Crystal record: C5H9I4Hg2NO2 (P1)

This crystal was modelled from C5H9Cl4Hg2NO2 (P1) by replacing Cl by I. The last HSE06+D3 run on this cell left a force of 0.09 eV/Å, so it isn't at rest in the electronic state that this run found.

We optimised the atoms and lattice with plane-wave HSE06+D3 in VASP. For comparison we relaxed it with r2SCAN+D3(BJ) (our DFT code).

Computing times, on virtual CPUs of a shared AMD EPYC server
Method | k-points | One run
HSE06+D3 (VASP) | 3×2×2 | not given
r2SCAN+D3(BJ) (our DFT code) | 3×2×2 | 3 min on 4 CPUs
r2SCAN+rVV10 (VASP) | 3×2×2 | not given
Hartree-Fock (our DFT code) | 2×1×1 | 3.9 min on 2 CPUs
One run is the wall time to compute the 46-atom cell from scratch, at fixed geometry with those k-points, plus any analysis of its bands, orbitals and charges, which differs between methods. Semilocal runs correct the energies, forces and stresses of HSE06+D3 (VASP) for a coarse k-mesh, and a single run's time leaves them out.

Spin-orbit coupling is left out of the properties listed below, though the crystal holds Hg and I. The formation energy's elemental references include diamond-cubic C and the I2 molecule. HSE06+D3 (VASP): In tests on layered crystals, this functional mostly had a layer's own lattice within 1%, but put the layers 2 to 3% too far apart. The HSE06+D3 k-mesh is coarse, which can put its gap about 0.05 eV off.

The crystal is triclinic (P1). Its primitive cell in fractional coordinates:
a, b, c = 7.875, 10.545, 11.358 Å; α, β, γ = 109.07°, 107.26°, 98.7°
H 0.1174 0.3799 0.721
H 0.7296 0.3311 0.5315
H 0.9405 0.3797 0.5127
H 0.7291 0.1122 0.3713
H 0.9698 0.1426 0.4509
H 0.8452 0.9919 0.5483
H 0.67 0.0782 0.5602
H 0.2291 0.6094 0.0229
H 0.2749 0.4811 0.3075
H 0.1146 0.5807 0.3258
H 0.476 0.7204 0.4203
H 0.3159 0.7785 0.3193
H 0.5471 0.5848 0.2317
H 0.521 0.7315 0.1947
H 0.878 0.2044 0.77
H 0.0583 0.1735 0.7304
H 0.0256 0.5498 0.1063
H 0.0865 0.4026 0.0882
C 0.8998 0.4333 0.7888
C 0.9689 0.3377 0.6916
C 0.8646 0.3108 0.5445
C 0.8434 0.157 0.4682
C 0.811 0.0907 0.5624
C 0.3128 0.4205 0.9974
C 0.2798 0.552 0.084
C 0.22 0.5623 0.2834
C 0.3728 0.6905 0.3205
C 0.4495 0.645 0.2097
N 0.9358 0.197 0.6985
N 0.1344 0.5097 0.1342
O 0.9275 0.558 0.8001
O 0.8188 0.3815 0.8489
O 0.4374 0.4394 0.9515
O 0.2166 0.3049 0.9794
I 0.3609 0.8799 0.9851
I 0.8946 0.6686 0.4919
I 0.4118 0.5363 0.6553
I 0.8925 0.776 0.1491
I 0.7497 0.2898 0.156
I 0.3306 0.0682 0.649
I 0.8167 0.9479 0.8338
I 0.2969 0.2016 0.3251
Hg 0.1196 0.7332 0.7378
Hg 0.6682 0.627 0.8975
Hg 0.5299 0.2168 0.9052
Hg 0.0753 0.0695 0.0749

At 0 K, rVV10 in our DFT code finds no imaginary vibration at the zone centre, though the machine-learned potential SevenNet-0+D3(BJ) finds almost no stiffness against one strain.

Property | HSE06+D3 | r2SCAN+D3(BJ)
Band gap (eV) | 3.58 | 2.79
Formation energy (eV/atom) | n/a | −0.456
Volume per atom (Å³) | 17.79 | 17.07
Harmonic-mean electron mass (m_e) | 0.878 | n/a

In HSE06+D3 the gap is indirect; the conduction edge is mainly I p and Hg s. Hartree-Fock typically makes a semiconductor's gap 5.9 eV too wide. Hartree-Fock in our DFT code disagrees on the band gap, giving 9.87 eV.